Relaxed structures: Zr2Ir2CoNiAl2

One point defect at a time was put into Zr2Ir2CoNiAl2: Co vacancy; Zr vacancy. The perfect cell has 32 atoms. Its lattice was held, and the atoms relaxed.

Zr2Ir2CoNiAl2 (P-4m2), spin-polarized, relaxed in r2SCAN:
{"group": "P-4m2", "cell": {"a": 4.399, "c": 6.252}, "sites": [["Al", "2g", 0, 0.5, 0.7527], ["Co", "1a", 0, 0, 0], ["Ir", "1b", 0.5, 0.5, 0], ["Ir", "1d", 0, 0, 0.5], ["Ni", "1c", 0.5, 0.5, 0.5], ["Zr", "2g", 0, 0.5, 0.2509]]}

A neutral Co vacancy in Zr2Ir2CoNiAl2 (P-4m2), 32-atom cell, spin-polarized, relaxed in r2SCAN:
{"group": "I-4m2", "cell": {"a": 8.798, "c": 12.504}, "sites": [["Al", "8i", 0, 0.2524, 0.875], ["Al", "8i", 0, 0.2529, 0.375], ["Co", "2b", 0, 0, 0.5], ["Co", "4f", 0, 0.5, 0.0005], ["Ir", "2c", 0, 0.5, 0.25], ["Ir", "2d", 0, 0.5, 0.75], ["Ir", "4e", 0, 0, 0.2517], ["Ir", "8g", 0.2474, 0.2474, 0.5], ["Ni", "8h", 0.2461, 0.2539, 0.25], ["Zr", "8i", 0, 0.2409, 0.1202], ["Zr", "8i", 0, 0.2491, 0.6255]]}

A neutral Co vacancy in Zr2Ir2CoNiAl2 (P-4m2), 32-atom cell, spin-polarized, relaxed in PBEsol:
{"group": "I-4m2", "cell": {"a": 8.734, "c": 12.439}, "sites": [["Al", "8i", 0, 0.2512, 0.8748], ["Al", "8i", 0, 0.2519, 0.3745], ["Co", "2b", 0, 0, 0.5], ["Co", "4f", 0, 0.5, 0.0008], ["Ir", "2c", 0, 0.5, 0.25], ["Ir", "2d", 0, 0.5, 0.75], ["Ir", "4e", 0, 0, 0.2516], ["Ir", "8g", 0.2473, 0.2473, 0.5], ["Ni", "8h", 0.246, 0.254, 0.25], ["Zr", "8i", 0, 0.2417, 0.1202], ["Zr", "8i", 0, 0.2493, 0.6253]]}

A neutral Zr vacancy in Zr2Ir2CoNiAl2 (P-4m2), 32-atom cell, spin-polarized, relaxed in r2SCAN (doubtful):
{"group": "Imm2", "cell": {"a": 8.798, "b": 8.798, "c": 12.504}, "sites": [["Al", "2a", 0, 0, 0.1308], ["Al", "2a", 0, 0, 0.6383], ["Al", "2b", 0, 0.5, 0.1371], ["Al", "2b", 0, 0.5, 0.6285], ["Al", "8e", 0.2475, 0.2485, 0.375], ["Co", "4c", 0.234, 0.5, 0.2621], ["Co", "4c", 0.2476, 0.5, 0.756], ["Ir", "4c", 0.2456, 0.5, 0.007], ["Ir", "4c", 0.2477, 0.5, 0.4992], ["Ir", "4d", 0, 0.2452, 0.2477], ["Ir", "4d", 0, 0.2504, 0.7589], ["Ni", "4d", 0, 0.2498, 0.0055], ["Ni", "4d", 0, 0.3678, 0.433], ["Zr", "2a", 0, 0, 0.3895], ["Zr", "2a", 0, 0, 0.8817], ["Zr", "2b", 0, 0.5, 0.8813], ["Zr", "8e", 0.2404, 0.2508, 0.6247]]}

A neutral Zr vacancy in Zr2Ir2CoNiAl2 (P-4m2), 32-atom cell, spin-polarized, relaxed in PBEsol:
{"group": "Imm2", "cell": {"a": 8.734, "b": 8.734, "c": 12.439}, "sites": [["Al", "2a", 0, 0, 0.1375], ["Al", "2a", 0, 0, 0.629], ["Al", "2b", 0, 0.5, 0.1297], ["Al", "2b", 0, 0.5, 0.6357], ["Al", "8e", 0.2462, 0.2498, 0.3744], ["Co", "4c", 0.2404, 0, 0.2572], ["Co", "4c", 0.2464, 0, 0.7573], ["Ir", "4c", 0.2464, 0, 0.0076], ["Ir", "4c", 0.2485, 0, 0.4969], ["Ir", "4d", 0, 0.2486, 0.7581], ["Ir", "4d", 0, 0.2532, 0.2483], ["Ni", "4d", 0, 0.1412, 0.4437], ["Ni", "4d", 0, 0.2504, 0.0056], ["Zr", "2a", 0, 0, 0.8817], ["Zr", "2b", 0, 0.5, 0.3891], ["Zr", "2b", 0, 0.5, 0.8797], ["Zr", "8e", 0.2405, 0.2478, 0.6239]]}
